Hf2Fe2Ir2AlGa (P-4m2)

Hf2Fe2Ir2AlGa was built from HfFeIrGa (F-43m) by making a 1 + 1 superlattice of Ga and Al (001) planes.

Method
VASP relaxed the cell in HSE06, with PBE PAW potentials (Al, Fe, Ga_d, Hf_pv, Ir), a 450 eV cutoff, Gaussian smearing of 0.1 eV, 25% exact exchange screened at 0.2 1/Å, and energies, forces and stresses corrected to twice the k-points along each axis by r2SCAN's change. That geometry also served for LAK (VASP). A copy was also relaxed with r2SCAN (VASP) and the machine-learned potential PET-OMat-S.

Computing times, on virtual CPUs of a shared Intel Xeon server
Method | k-points | One run
HSE06 (VASP) | 4×4×3 | 9.4 min on 16 CPUs
r2SCAN (VASP) | 8×8×6 | 3.2 min on 2 CPUs
LAK (VASP) | 8×8×6 | 6.4 min on 1 CPU
v2-sregTM (VASP) | 8×8×6 | 4.9 min on 1 CPU
HSEsol (VASP) | 5×5×3 | 7.5 min on 16 CPUs
PET-OMat-S | n/a | under 1 s on 1 CPU
One run is the wall time to compute the 8-atom cell from scratch, at fixed geometry with those k-points, plus any analysis of its bands, orbitals and charges, which differs between methods. Semilocal runs correct the energies, forces and stresses of HSE06 (VASP) for a coarse k-mesh, and a single run's time leaves them out.

The properties listed below are for a state with no moment on Fe. Spin-orbit coupling is left out of the properties listed below, though the crystal holds Ir. The HSE06 k-mesh is coarse, which can put its gap about 0.05 eV off.

Structure
The crystal is tetragonal (P-4m2). Its primitive cell in extended XYZ format, in Å:
8
Lattice="4.3392 0 0 0 4.3392 0 0 0 6.143" pbc="T T T"
Fe 2.17 0 1.526
Fe 0 2.17 4.617
Al 2.17 2.17 0
Ga 0 0 3.071
Hf 0 0 0
Hf 2.17 2.17 3.071
Ir 0 2.17 1.519
Ir 2.17 0 4.624

Stability
At 0 K, PET-OMat-S finds no imaginary vibration in a supercell of 64 atoms.

Properties
Property | Method and value
Band gap (eV) | HSE06 gives 1.32, r2SCAN gives 0.31, LAK gives 0.63
Formation energy (eV/atom) | HSE06 gives −0.663, r2SCAN gives −0.668, PET-OMat-S gives −0.651
Volume per atom (Å³) | HSE06 gives 14.46, r2SCAN gives 14.47, PET-OMat-S gives 14.76
Bulk modulus (GPa) | PET-OMat-S gives 192

In HSE06 the conduction edge is mainly Fe d and Ir d.